Crystal record: Pb2NiO3F (P4/nmm)

Pb2NiO3F was derived from Sr2NiO3Cl (P4/nmm) by replacing Cl by F, then replacing Sr by Pb.

Method
The geometry is from r2SCAN (our DFT code, 500 eV cutoff) under symmetry constraints. Values from the hybrid HSE06 (our DFT code), PBEsol (our DFT code) and the machine-learned potential PET-OMat-S follow a separate relaxation.

Computing times, on virtual CPUs of a shared AMD EPYC server
Method | k-points | One run
r2SCAN (our DFT code) | 9×9×3 | 1.9 min on 1 CPU
PBEsol (our DFT code) | 9×9×3 | 63 s on 1 CPU
rMGGAC (VASP) | 9×9×3 | not given
r2SCAN+rVV10 (our DFT code) | 9×9×3 | 46 s on 2 CPUs
HSE06 (our DFT code) | 9×9×3 | 50 s on 16 CPUs
PET-OMat-S | n/a | under 1 s on 1 CPU
PBEsol+DMFT (w2dynamics) | 10×10×4 | not given
One run is the wall time to compute the 14-atom cell from scratch, at fixed geometry with those k-points, plus any analysis of its bands, orbitals and charges, which differs between methods. DMFT's k-points and times are for primitive cells, which can have fewer atoms, and one run covers its bands and all the iterations of its loop.

A machine-learned potential finds that this structure, once disturbed, distorts and gains at least 34 meV per atom. r2SCAN tends to overstate a metal's moments. HSE06 tends to make a metal's bands too wide and its moments too large, so a GGA is often nearer to measurement. The density of states is a broadened average over interpolated bands, and can be 20% or more from the value at the Fermi level itself. The spins were started parallel, and another order may lie lower.

Properties
Property | Method and value
Formation energy (eV/atom) | r2SCAN gives −1.382, HSE06 gives −1.218
Spin moment per atom (μB) | r2SCAN gives 0.15, HSE06 gives 0.16, PBEsol gives 0.02
Volume per atom (Å³) | r2SCAN gives 13.89, HSE06 gives 14.02, PET-OMat-S gives 14.39
Density of states within 0.4 eV of E_F (states/eV per atom) | r2SCAN gives 0.23, HSE06 gives 0.17, PBEsol gives 0.25

It has no band gap in r2SCAN, and the states at the Fermi level are mainly O p and Ni d. It has none in HSE06 either. Dynamical mean-field theory (PBEsol+DMFT in w2dynamics; U = 8.9 eV and J = 0.93 eV on Ni d; a static U of 12 eV on F p and 8 eV on O p) describes the paramagnet at 600 K. Such results depend on U and J, and some true Mott insulators stay metals. The paramagnet is a metal whose quasiparticles are damped, so its mass enhancement is rough. It has a mass enhancement of 2.7 and unscreened d moments of up to 0.8 μB.

Stability
At 0 K, r2SCAN finds a vibration that is very soft or unstable.

Structure
The crystal is tetragonal (P4/nmm). Its primitive cell in POSCAR format:
Pb2NiO3F
1.0
3.8365 0 0
0 3.8365 0
0 0 13.2116
O F Ni Pb
6 2 2 4
Direct
0.5 0 0.9126
0 0.5 0.0874
0 0 0.2489
0.5 0.5 0.7511
0.5 0.5 0.2489
0 0 0.7511
0.5 0 0.6047
0 0.5 0.3953
0.5 0 0.7661
0 0.5 0.2339
0.5 0 0.0987
0 0.5 0.9013
0.5 0 0.368
0 0.5 0.632